Relaxed structures: Ga2AlAs3

In Ga2AlAs3, one As atom in 12 (site 5 of 6) was replaced by Si or Te. All runs used one cell of 24 atoms, in which the atoms and the lattice relaxed.

Ga2AlAs3 (Pm), relaxed in PBE (GPAW):
{"group": "Pm", "cell": {"a": 7.053, "b": 4.073, "c": 9.962, "beta": 90.02}, "sites": [["Al", "1a", 0.9996, 0, 0.0003], ["Al", "1b", 0.1659, 0.5, 0.3328], ["As", "1a", 0.0015, 0, 0.2497], ["As", "1a", 0.3317, 0, 0.9169], ["As", "1a", 0.6669, 0, 0.5836], ["As", "1b", 0.1667, 0.5, 0.5819], ["As", "1b", 0.4985, 0.5, 0.2504], ["As", "1b", 0.8351, 0.5, 0.9179], ["Ga", "1a", 0.3331, 0, 0.6664], ["Ga", "1a", 0.6669, 0, 0.3332], ["Ga", "1b", 0.5002, 0.5, 0.9996], ["Ga", "1b", 0.8338, 0.5, 0.6671]]}

Ga2AlAs3 (Pm), relaxed in rSCAN (GPAW):
{"group": "Pm", "cell": {"a": 6.957, "b": 4.018, "c": 9.83, "beta": 90.02}, "sites": [["Al", "1a", 0.9993, 0, 0], ["Al", "1b", 0.166, 0.5, 0.3333], ["As", "1a", 0.0009, 0, 0.2499], ["As", "1a", 0.3325, 0, 0.9171], ["As", "1a", 0.6666, 0, 0.5833], ["As", "1b", 0.1669, 0.5, 0.5829], ["As", "1b", 0.4991, 0.5, 0.2501], ["As", "1b", 0.8343, 0.5, 0.917], ["Ga", "1a", 0.3334, 0, 0.6672], ["Ga", "1a", 0.6669, 0, 0.333], ["Ga", "1b", 0.5007, 0.5, 0.9996], ["Ga", "1b", 0.8333, 0.5, 0.6666]]}

Si substituting for As (site 5 of 6) in Ga2AlAs3 (Pm), 1 in 12, spin-polarized, relaxed in PBE (GPAW):
24
Lattice="-7.0266 -4.0613 -0.0001 7.0266 -4.0613 0.0001 0.0001 4.0613 10.0062" pbc="T T T"
As 1.155 -6.087 0.829
As -2.323 -4.061 0.849
As 4.694 -4.061 0.846
As 1.155 -2.036 0.829
Ga -2.397 -4.061 3.337
Ga -5.827 -2.083 3.326
Ga 1.199 -1.978 3.326
Ga -2.34 0 3.347
As 2.324 -4.061 4.169
As -1.164 -2.043 4.183
As 5.862 -2.018 4.183
Si 2.339 0 4.194
Ga 2.338 0 6.609
Al -1.169 -2.025 6.672
Ga -4.678 0 6.67
Al -1.169 2.025 6.672
As -0.011 -4.061 7.508
As -3.507 -2.04 7.514
As 3.519 -2.021 7.514
As -0.006 0 7.514
Al 0.004 -4.061 9.995
Ga -3.513 -2.025 10.005
Al 0.002 0 9.987
Ga -3.513 2.025 10.005

Te substituting for As (site 5 of 6) in Ga2AlAs3 (Pm), 1 in 12, relaxed in PBE (GPAW):
24
Lattice="-7.1425 -4.1301 0.0002 7.1425 -4.1301 -0.0002 -0.0002 4.1301 10.0528" pbc="T T T"
Ga -3.559 -2.066 0.019
Ga 3.583 -2.064 0.019
As 1.168 -6.187 0.774
As -2.36 -4.13 0.818
As 4.776 -4.13 0.815
As 1.168 -2.073 0.774
Ga 1.099 -6.044 3.268
Ga -2.204 -4.13 3.302
Ga 4.764 -4.13 3.313
Ga 1.099 -2.216 3.268
As 2.402 -4.13 4.194
As 5.942 -2.089 4.223
As -1.201 -2.041 4.223
Te 2.374 0 4.191
Ga 2.365 -4.13 6.719
Al -1.181 -2.08 6.724
Al -1.181 2.08 6.724
Ga 2.393 0 6.938
As -0.046 0 7.539
As -0.015 -4.13 7.55
As 3.603 -2.101 7.553
As -3.54 -2.029 7.553
Al -0.015 0 10.027
Al 7.132 0 10.051

Te substituting for As (site 5 of 6) in Ga2AlAs3 (Pm), 1 in 12, relaxed in rSCAN (GPAW):
24
Lattice="-7.0338 -4.0855 -0.0025 7.0338 -4.0855 0.0025 0.0036 4.0855 9.8838" pbc="T T T"
Al 7.026 -4.085 0.008
Ga -3.507 -2.043 0.02
Ga 3.527 -2.043 0.023
As 1.154 -6.119 0.769
As -2.333 -4.085 0.795
As 4.694 -4.085 0.81
As 1.154 -2.052 0.769
Ga 1.088 -5.974 3.22
Ga -2.158 -4.085 3.232
Ga 1.088 -2.197 3.22
Ga 4.695 -4.085 3.276
As 2.363 -4.085 4.124
As 5.85 -2.062 4.136
As -1.183 -2.024 4.134
Te 2.341 0 4.123
Al -1.161 -2.053 6.602
Ga -4.695 0 6.608
Al -1.161 2.053 6.602
Ga 2.361 0 6.837
As -0.01 -4.085 7.416
As 3.544 -2.076 7.426
As -3.49 -2.01 7.423
As -0.04 0 7.407
Al -0.006 0 9.864
